Relaxed structures: Rh2In2Sn

Films of Rh2In2Sn with (10-10) faces were cut to different thicknesses. Each has the bulk's composition, and bare surfaces. Indices refer to the conventional cell of the ordered crystal (P-3m1). The in-plane lattice was held at the bulk's, and all atoms relaxed.

The (10-10) surface of Rh2In2Sn (P-3m1), 3.8 Å film, relaxed in r2SCAN:
5
Lattice="4.4582 0 0 0 5.5551 0 0 0 15.5628" pbc="T T F"
In 0 3.492 6.393
Rh 0 0.852 6.729
Sn 2.229 0 7.781
Rh 0 4.703 8.834
In 0 2.063 9.17

The (10-10) surface of Rh2In2Sn (P-3m1), 3.8 Å film, relaxed in PBEsol:
5
Lattice="4.4382 0 0 0 5.5238 0 0 0 15.5628" pbc="T T F"
In 0 3.475 6.398
Rh 0 0.848 6.729
Sn 2.219 0 7.781
Rh 0 4.676 8.833
In 0 2.049 9.165

The (10-10) surface of Rh2In2Sn (P-3m1), 7.7 Å film, relaxed in r2SCAN:
10
Lattice="4.4582 0 0 0 5.5551 0 0 0 19.4071" pbc="T T F"
In 0 3.581 6.507
Rh 0 0.897 6.653
Sn 2.229 0.24 7.728
Rh 0 4.75 9.03
In 0 1.978 9.191
In 2.229 3.577 10.216
Rh 2.229 0.805 10.377
Sn 0 5.315 11.679
Rh 2.229 4.658 12.754
In 2.229 1.974 12.9

The (10-10) surface of Rh2In2Sn (P-3m1), 7.7 Å film, relaxed in PBEsol:
10
Lattice="4.4382 0 0 0 5.5238 0 0 0 19.4071" pbc="T T F"
In 0 3.564 6.524
Rh 0 0.896 6.669
Sn 2.219 0.236 7.73
Rh 0 4.736 9.037
In 0 1.973 9.196
In 2.219 3.55 10.211
Rh 2.219 0.788 10.37
Sn 0 5.288 11.677
Rh 2.219 4.628 12.738
In 2.219 1.959 12.883

The (10-10) surface of Rh2In2Sn (P-3m1), 11.5 Å film, relaxed in r2SCAN:
15
Lattice="4.4582 0 0 0 5.5551 0 0 0 23.2513" pbc="T T F"
In 0 3.538 6.468
Rh 0 0.836 6.633
Sn 2.229 0.14 7.732
Rh 0 4.745 9.046
In 0 1.998 9.118
In 2.229 3.566 10.313
Rh 2.229 0.804 10.354
Sn 0 0 11.626
In 2.229 1.99 12.938
Rh 2.229 4.751 12.897
In 0 3.557 14.133
Rh 0 0.81 14.205
Sn 2.229 5.415 15.52
Rh 0 4.719 16.619
In 0 2.017 16.783

The (10-10) surface of Rh2In2Sn (P-3m1), 11.5 Å film, relaxed in PBEsol:
15
Lattice="4.4382 0 0 0 5.5238 0 0 0 23.2513" pbc="T T F"
In 0 3.519 6.488
Rh 0 0.836 6.656
Sn 2.219 0.136 7.741
In 0 1.994 9.131
Rh 0 4.729 9.059
In 2.219 3.542 10.322
Rh 2.219 0.791 10.358
Sn 0 0 11.626
In 2.219 1.982 12.93
Rh 2.219 4.733 12.893
In 0 3.53 14.121
Rh 0 0.795 14.192
Sn 2.219 5.388 15.51
Rh 0 4.688 16.596
In 0 2.004 16.763
